Relaxed structures: CdO

In CdO, every Cd atom was replaced by Mn or Zn. Each began in the structure of CdO, and the atoms and the lattice relaxed within its symmetry.

CdO (P63mc), relaxed in HSE06 (our DFT code):
{"group": "P6_3mc", "cell": {"a": 3.606, "c": 11.6}, "sites": [["Cd", "2a", 0, 0, 0.4998], ["Cd", "2b", "1/3", "2/3", 0.2502], ["O", "2a", 0, 0, 0.1902], ["O", "2b", "1/3", "2/3", 0.4398]]}

CdO (P63mc), relaxed in N12-SX (VASP):
{"group": "P6_3mc", "cell": {"a": 3.625, "c": 11.676}, "sites": [["Cd", "2a", 0, 0, 0.5], ["Cd", "2b", "1/3", "2/3", 0.2502], ["O", "2a", 0, 0, 0.1901], ["O", "2b", "1/3", "2/3", 0.4397]]}

CdO (P63mc), relaxed in LDA (CP2K):
{"group": "P6_3mc", "cell": {"a": 3.57, "c": 11.486}, "sites": [["Cd", "2a", 0, 0, 0.0001], ["Cd", "2b", "1/3", "2/3", 0.2501], ["O", "2a", 0, 0, 0.1902], ["O", "2b", "1/3", "2/3", 0.4397]]}

MnO (P63mc), spin-polarized, not the ground state, relaxed in HSE06 (our DFT code):
{"group": "P6_3mc", "cell": {"a": 3.405, "c": 10.91}, "sites": [["Mn", "2a", 0, 0, 0.4995], ["Mn", "2b", "1/3", "2/3", 0.25], ["O", "2a", 0, 0, 0.1907], ["O", "2b", "1/3", "2/3", 0.4399]]}

ZnO (P63mc), relaxed in N12-SX (VASP):
{"group": "P6_3mc", "cell": {"a": 3.249, "c": 10.544}, "sites": [["O", "2a", 0, 0, 0.1895], ["O", "2b", "1/3", "2/3", 0.4392], ["Zn", "2a", 0, 0, 0.0005], ["Zn", "2b", "1/3", "2/3", 0.2508]]}

MnO (P63mc), held on the lattice of CdO, spin-polarized, relaxed in r2SCAN (our DFT code):
{"group": "P6_3mc", "cell": {"a": 3.608, "c": 11.569}, "sites": [["Mn", "2a", 0, 0, 0.4998], ["Mn", "2b", "1/3", "2/3", 0.2508], ["O", "2a", 0, 0, 0.1903], ["O", "2b", "1/3", "2/3", 0.4392]]}

MnO (P63mc), held on the lattice of CdO, spin-polarized, relaxed in PBEsol (our DFT code):
{"group": "P6_3mc", "cell": {"a": 3.592, "c": 11.541}, "sites": [["Mn", "2a", 0, 0, 0.4998], ["Mn", "2b", "1/3", "2/3", 0.2507], ["O", "2a", 0, 0, 0.1904], ["O", "2b", "1/3", "2/3", 0.439]]}

MnO (P63mc), held on the lattice of CdO, spin-polarized, relaxed in HSE06 (our DFT code):
{"group": "P6_3mc", "cell": {"a": 3.606, "c": 11.602}, "sites": [["Mn", "2a", 0, 0, 0.4998], ["Mn", "2b", "1/3", "2/3", 0.2509], ["O", "2a", 0, 0, 0.1902], ["O", "2b", "1/3", "2/3", 0.4392]]}
